Crystal record: SrAl4Sc (F-43m)

SrAl4Sc was modelled from SrMg4Sc (F-43m) by replacing Mg by Al.

How was it computed?
Our DFT code relaxed the cell in r2SCAN, with our DFT code's soft PAW datasets, plane waves to 500 eV, Gaussian smearing of 0.1 eV. That geometry also served for PBEsol+SOC (VASP). A copy was also relaxed with the hybrid HSE06 (our DFT code) and PBEsol (our DFT code).

Computing times, on virtual CPUs of a shared AMD EPYC server
Method | k-points | One run
r2SCAN (our DFT code) | 8×8×8 | 20 s on 1 CPU
PBEsol (our DFT code) | 8×8×8 | 13 s on 1 CPU
PBEsol+SOC (VASP) | 8×8×8 | not given
r2SCAN-L (VASP) | 8×8×8 | not given
MS2 (VASP) | 8×8×8 | not given
HISS (our DFT code) | 7×7×7 | 30 s on 4 CPUs
HSE06 (our DFT code) | 7×7×7 | 29 s on 4 CPUs
One run is the wall time to compute the 6-atom cell from scratch, at fixed geometry with those k-points, plus any analysis of its bands, orbitals and charges, which differs between methods.

HSE06 tends to make a metal's bands too wide and its moments too large, so a GGA is often nearer to measurement. The density of states is a broadened average over interpolated bands, and can be 20% or more from the value at the Fermi level itself.

Where are the atoms?
{"space_group": "F-43m (No. 216)", "abc_angstrom": [7.906, 7.906, 7.906], "angles": [90, 90, 90], "sites": [["Al", "16e", 0.1244, 0.1244, 0.6244], ["Sc", "4c", 0.25, 0.25, 0.25], ["Sr", "4a", 0, 0, 0]]}

What does the calculation predict?
Property | r2SCAN | HSE06 | PBEsol | PBEsol+SOC
Formation energy (eV/atom) | −0.323 | −0.311 | −0.306 | n/a
Volume per atom (Å³) | 20.59 | 20.71 | 20.22 | n/a
Bulk modulus (GPa) | n/a | 68 | 69 | n/a
Density of states at E_F (states/eV per atom) | 0.58 | 0.48 | 0.63 | 0.64
Shear modulus (GPa) | n/a | n/a | 45 | n/a
Debye temperature from elasticity (K) | n/a | n/a | 448 | n/a
Highest phonon at Γ (cm⁻¹) | 376 | 374 | 383 | n/a

It has no band gap in r2SCAN, and the states at the Fermi level are mainly Al p and Sc d. It has none in HISS or HSE06 either.

What is known of its stability?
At 0 K, r2SCAN finds no imaginary vibration at the zone centre.